Hf2NbB6 (P6/mmm)

This crystal was modelled from Sc2NbB6 (P6/mmm) by replacing Sc by Hf.

How was it computed?
VASP relaxed the cell in r2SCAN, with PBE PAW potentials (B, Nb_sv, Hf_pv), a 520 eV cutoff, Gaussian smearing of 0.1 eV. That geometry also served for RPA@r2SCAN (VASP). A copy was also relaxed with the machine-learned potential PET-MAD-S 1.6.

Computing times, on virtual CPUs of a shared Intel Xeon server
Method | k-points | One run
r2SCAN (VASP) | 7×7×10 | not given
rSCAN (Quantum ESPRESSO) | 7×7×10 | 3.6 min on 4 CPUs
OFR2 (VASP) | 7×7×10 | not given
HSE06 (VASP) | 6×6×10 | not given
RPA@r2SCAN (VASP) | n/a | not given
PET-MAD-S 1.6 | n/a | under 1 s on 1 CPU
One run is the wall time to compute the 9-atom cell from scratch, at fixed geometry with those k-points, plus any analysis of its bands, orbitals and charges, which differs between methods. HSE06 (VASP) takes its exact exchange from every second k-point along each axis. The RPA's time for a cell covers about twenty starts of its program, on the primitive cell and several k-meshes, which count as one run.

The RPA's numerical error is about 5 meV per atom in a crystal with a clear gap and 15 in one without, or at times three times that, so it doesn't resolve smaller differences. The density of states is a broadened average over interpolated bands, and can be 20% or more from the value at the Fermi level itself.

What does the calculation predict?
Formation energy (eV/atom): r2SCAN gives −0.970, RPA@r2SCAN gives −0.924, PET-MAD-S 1.6 gives −1.007
Volume per atom (Å³): r2SCAN gives 9.63, PET-MAD-S 1.6 gives 9.66
Bulk modulus (GPa): r2SCAN gives 273, PET-MAD-S 1.6 gives 212
Density of states within 0.4 eV of E_F (states/eV per atom): r2SCAN gives 0.21

It has no band gap in r2SCAN, and the states at the Fermi level are mainly Nb d, Hf d and B p. It has none in HSE06 either.

What is known of its stability?
At 0 K, PBEsol in the program GPAW finds no imaginary vibration at the zone centre.

Where are the atoms?
The crystal is hexagonal (P6/mmm). Its primitive cell in POSCAR format:
Hf2NbB6
1.0
2.7027 4.6813 0
2.7027 -4.6813 0
0 0 -3.4256
B Hf Nb
6 2 1
Direct
0.3324 0 0.5
0.6676 0 0.5
0.3324 0.3324 0.5
0.6676 0.6676 0.5
0 0.3324 0.5
0 0.6676 0.5
0.3333 0.6667 0
0.6667 0.3333 0
0 0 0